Relaxed structures: TaTe4

The outermost plane of Te on both faces of a (110) film of TaTe4 was replaced by S or Se. The film has 20 atoms in its cell. They relaxed, at the in-plane lattice that an earlier step gave it.

A (110) film of TaTe4, about 9 Å thick, relaxed in PBEsol (VASP):
20
Lattice="6.7855 0 0 0 9.2053 0 0 0 21.9158" pbc="T T F"
Te 3.393 3.975 6.765
Te 0 5.23 6.765
Te 0 2.618 7.817
Te 3.393 6.587 7.817
Ta 1.696 4.603 8.959
Ta 5.089 4.603 8.959
Te 3.393 2.385 9.535
Te 0 6.82 9.535
Te 0 0.896 10.767
Te 3.393 8.309 10.767
Te 0 3.706 11.148
Te 3.393 5.499 11.148
Te 3.393 2.218 12.38
Te 0 6.988 12.38
Ta 1.696 0 12.957
Ta 5.089 0 12.957
Te 0 1.985 14.099
Te 3.393 7.221 14.099
Te 3.393 0.628 15.151
Te 0 8.578 15.151

A (110) film of TaTe4, about 9 Å thick, with S for the outermost Te, relaxed in PBEsol (VASP):
20
Lattice="6.7855 0 0 0 9.2053 0 0 0 21.36" pbc="T T F"
S 3.393 4.156 6.851
S 0 5.05 6.851
Te 0 2.659 7.47
Te 3.393 6.546 7.47
Ta 1.696 4.603 8.69
Ta 5.089 4.603 8.69
Te 3.393 2.386 9.273
Te 0 6.819 9.273
Te 0 0.901 10.487
Te 3.393 8.305 10.487
Te 0 3.702 10.873
Te 3.393 5.503 10.873
Te 3.393 2.216 12.087
Te 0 6.989 12.087
Ta 1.696 0 12.67
Ta 5.089 0 12.67
Te 0 1.943 13.89
Te 3.393 7.262 13.89
S 3.393 0.447 14.509
S 0 8.758 14.509

A (110) film of TaTe4, about 9 Å thick, with Se for the outermost Te, relaxed in PBEsol (VASP):
20
Lattice="6.7855 0 0 0 9.2053 0 0 0 21.36" pbc="T T F"
Se 3.393 4.082 6.702
Se 0 5.123 6.702
Te 0 2.638 7.511
Te 3.393 6.567 7.511
Ta 1.696 4.603 8.69
Ta 5.089 4.603 8.69
Te 3.393 2.387 9.267
Te 0 6.818 9.267
Te 0 0.899 10.482
Te 3.393 8.306 10.482
Te 0 3.703 10.878
Te 3.393 5.502 10.878
Te 3.393 2.215 12.093
Te 0 6.99 12.093
Ta 1.696 0 12.67
Ta 5.089 0 12.67
Te 0 1.964 13.849
Te 3.393 7.241 13.849
Se 3.393 0.52 14.658
Se 0 8.685 14.658
